Computed properties of Pd3RuTe6 (Cm)

This crystal was derived from Pt2Te3 (R-3m) by replacing 75% of the Pt by Pd in an ordered pattern, then replacing Pt by Ru.

How was it computed?
VASP relaxed the cell in PBEsol, with PBE PAW potentials (Ru_pv, Pd, Te), a 450 eV cutoff, Gaussian smearing of 0.1 eV. A copy was also relaxed with the machine-learned potential MACE-MPA-0.

Computing times, on virtual CPUs of a shared Intel Xeon server
Method | k-points | One run
PBEsol (VASP) | 9×9×2 | 3.1 min on 2 CPUs
r2SCAN (VASP) | 9×9×2 | 5.7 min on 4 CPUs
MACE-MPA-0 | n/a | under 1 s on 1 CPU
One run is the wall time to compute the 10-atom cell from scratch, at fixed geometry with those k-points, plus any analysis of its bands, orbitals and charges, which differs between methods.

A machine-learned potential finds that this structure, once disturbed, distorts and gains at least 19 meV per atom. The relaxed crystal lies within 0.1 Å of the higher symmetry R3m. In a test of crystals so near a higher symmetry, about one in twenty had stopped over 1 meV per atom short of its minimum. The density of states is a broadened average over interpolated bands, and can be 20% or more from the value at the Fermi level itself.

What does the calculation predict?
Property | Method and value
Formation energy (eV/atom) | PBEsol gives −0.207, MACE-MPA-0 gives −0.240
Volume per atom (Å³) | PBEsol gives 23.04, MACE-MPA-0 gives 24.89
Bulk modulus (GPa) | MACE-MPA-0 gives 41
Density of states at E_F (states/eV per atom) | PBEsol gives 0.55

It has no band gap in PBEsol, and the states at the Fermi level are mainly Ru d and Te p.

What is known of its stability?
At 0 K, MACE-MPA-0 finds it unstable, with imaginary vibration in a supercell of 40 atoms (down to 35i cm⁻¹).

Where are the atoms?
The crystal is monoclinic (Cm). Its primitive cell in fractional coordinates:
a, b, c = 4.022, 4.022, 16.621 Å; α, β, γ = 97.07°, 97.07°, 59.96°
Te 0.7478 0.7478 0.2356
Te 0.2533 0.2533 0.7604
Te 0.6427 0.6427 0.9252
Te 0.3582 0.3582 0.0717
Te 0.536 0.536 0.6108
Te 0.462 0.462 0.3929
Pd 0.9483 0.9483 0.8437
Pd 0.0527 0.0527 0.1529
Pd 0.8447 0.8447 0.5384
Ru 0.1542 0.1542 0.4684